YIn4N5 (Immm)

This crystal was modelled from YSc4N5 (Immm; itself made from ScN by substitution) by replacing Sc by In.

How was it computed?
PBE: plane-wave DFT (Quantum ESPRESSO), gave the structure
MACE-MPA-0+D3(BJ): machine-learned potential, relaxed for itself
r2SCAN+rVV10: meta-GGA DFT (VASP), at the PBE geometry

Computing times, on virtual CPUs of a shared server
Method | k-points | One run
PBE (Quantum ESPRESSO) | 8×8×8 | 3.7 min on 8 CPUs
r2SCAN+rVV10 (VASP) | 8×8×8 | not given
MACE-MPA-0+D3(BJ) | n/a | under 1 s on 1 CPU
One run is the wall time to compute the 10-atom cell from scratch, at fixed geometry with those k-points, plus any analysis of its bands, orbitals and charges, which differs between methods.

Where are the atoms?
{"space_group": "Immm (No. 71)", "abc_angstrom": [3.358, 4.792, 16.605], "angles": [90, 90, 90], "sites": [["N", "4j", 0.5, 0, 0.1028], ["N", "2d", 0, 0.5, 0], ["N", "4j", 0, 0.5, 0.1993], ["In", "4i", 0, 0, 0.3986], ["In", "4i", 0, 0, 0.1999], ["Y", "2a", 0, 0, 0]]}

Y has 6 N at 2.39 to 2.40 Å; In has 6 N at 2.33 to 2.40 Å.

What does the calculation predict?
Property | Method and value
Band gap (eV) | PBE gives 0.00, r2SCAN+rVV10 gives 0.38
Formation energy (eV/atom) | PBE gives −0.101, MACE-MPA-0+D3(BJ) gives −0.279
Volume per atom (Å³) | PBE gives 13.36, MACE-MPA-0+D3(BJ) gives 13.11
Bulk modulus (GPa) | MACE-MPA-0+D3(BJ) gives 171
Harmonic-mean electron mass (m_e) | r2SCAN+rVV10 gives 0.085
Harmonic-mean hole mass (m_e) | r2SCAN+rVV10 gives 0.54

It has no band gap in PBE.

What is known of its stability?
At 0 K, MACE-MPA-0+D3(BJ) finds no imaginary vibration in a supercell of 80 atoms.